Relaxed structures: TiNbC2

Films of TiNbC2 with (110) faces were cut to different thicknesses. Each has the bulk's composition, and bare surfaces. Indices refer to the conventional cell of the ordered crystal (P4/mmm). On the cubic axes of the simpler crystal in which Nb and Ti aren't told apart, (110) is of the type {100}. The in-plane lattice was held at the bulk's, and all atoms relaxed.

The (110) surface of TiNbC2 (P4/mmm), 4.4 Å film, relaxed in PBEsol:
8
Lattice="4.3643 0 0 0 4.3866 0 0 0 15.1946" pbc="T T F"
C 0 0 6.474
C 2.182 2.193 6.48
Ti 2.182 0 6.588
Nb 0 2.193 6.594
Nb 0 0 8.6
Ti 2.182 2.193 8.607
C 2.182 0 8.715
C 0 2.193 8.72

The (110) surface of TiNbC2 (P4/mmm), 6.6 Å film, relaxed in PBEsol:
12
Lattice="4.3643 0 0 0 4.3866 0 0 0 17.3891" pbc="T T F"
C 0 0 6.45
C 2.182 2.193 6.496
Ti 2.182 0 6.618
Nb 0 2.193 6.622
Nb 0 0 8.695
C 2.182 0 8.695
C 0 2.193 8.695
Ti 2.182 2.193 8.695
Ti 2.182 0 10.771
Nb 0 2.193 10.767
C 0 0 10.94
C 2.182 2.193 10.893

The (110) surface of TiNbC2 (P4/mmm), 8.8 Å film, relaxed in PBEsol:
16
Lattice="4.3643 0 0 0 4.3866 0 0 0 19.5837" pbc="T T F"
C 0 0 6.458
C 2.182 2.193 6.494
Ti 2.182 0 6.619
Nb 0 2.193 6.61
Nb 0 0 8.738
C 2.182 0 8.678
C 0 2.193 8.652
Ti 2.182 2.193 8.726
Nb 0 2.193 10.846
C 0 0 10.932
Ti 2.182 0 10.857
C 2.182 2.193 10.906
Nb 0 0 12.973
Ti 2.182 2.193 12.964
C 2.182 0 13.09
C 0 2.193 13.125

The (110) surface of TiNbC2 (P4/mmm), 11.0 Å film, relaxed in PBEsol:
20
Lattice="4.3643 0 0 0 4.3866 0 0 0 21.7782" pbc="T T F"
C 0 0 6.46
C 2.182 2.193 6.5
Ti 2.182 0 6.624
Nb 0 2.193 6.618
Nb 0 0 8.731
C 2.182 0 8.68
C 0 2.193 8.666
Ti 2.182 2.193 8.746
C 0 0 10.889
Ti 2.182 0 10.889
Nb 0 2.193 10.889
C 2.182 2.193 10.889
Nb 0 0 13.047
Ti 2.182 2.193 13.032
C 2.182 0 13.098
C 0 2.193 13.112
Ti 2.182 0 15.154
Nb 0 2.193 15.16
C 0 0 15.318
C 2.182 2.193 15.279
